Relaxed structures: Rh2Ni2AsP

In Rh2Ni2AsP, every Rh atom was replaced by Cu, Ag or Au. Each began in the structure of Rh2Ni2AsP, and the atoms and the lattice relaxed within its symmetry.

Cu2Ni2AsP (P4mm), relaxed in PBEsol:
{"group": "P4mm", "cell": {"a": 3.642, "c": 5.613}, "sites": [["As", "1a", 0, 0, 0.7213], ["Cu", "1a", 0, 0, 0.3058], ["Cu", "1b", 0.5, 0.5, 0.6543], ["Ni", "2c", 0, 0.5, 0.9983], ["P", "1b", 0.5, 0.5, 0.2449]]}

Ag2Ni2AsP (P4mm), relaxed in PBEsol:
{"group": "P4mm", "cell": {"a": 3.818, "c": 5.973}, "sites": [["Ag", "1a", 0, 0, 0.3278], ["Ag", "1b", 0.5, 0.5, 0.63], ["As", "1a", 0, 0, 0.7597], ["Ni", "2c", 0, 0.5, 0.9997], ["P", "1b", 0.5, 0.5, 0.206]]}

Au2Ni2AsP (P4mm), unstable to distortion according to a learned potential, relaxed in PBEsol:
{"group": "P4mm", "cell": {"a": 3.896, "c": 5.786}, "sites": [["As", "1a", 0, 0, 0.7499], ["Au", "1a", 0, 0, 0.3136], ["Au", "1b", 0.5, 0.5, 0.645], ["Ni", "2c", 0, 0.5, 0.9988], ["P", "1b", 0.5, 0.5, 0.2169]]}

Ag2Ni2AsP (P4mm), held on the lattice of Rh2Ni2AsP, relaxed in r2SCAN:
{"group": "P4mm", "cell": {"a": 3.535, "c": 5.991}, "sites": [["Ag", "1a", 0, 0, 0.339], ["Ag", "1b", 0.5, 0.5, 0.618], ["As", "1a", 0, 0, 0.754], ["Ni", "2c", 0, 0.5, 0.9989], ["P", "1b", 0.5, 0.5, 0.2142]]}

Ag2Ni2AsP (P4mm), held on the lattice of Rh2Ni2AsP, relaxed in PBEsol:
{"group": "P4mm", "cell": {"a": 3.508, "c": 5.991}, "sites": [["Ag", "1a", 0, 0, 0.3377], ["Ag", "1b", 0.5, 0.5, 0.6195], ["As", "1a", 0, 0, 0.7504], ["Ni", "2c", 0, 0.5, 0.9986], ["P", "1b", 0.5, 0.5, 0.2181]]}
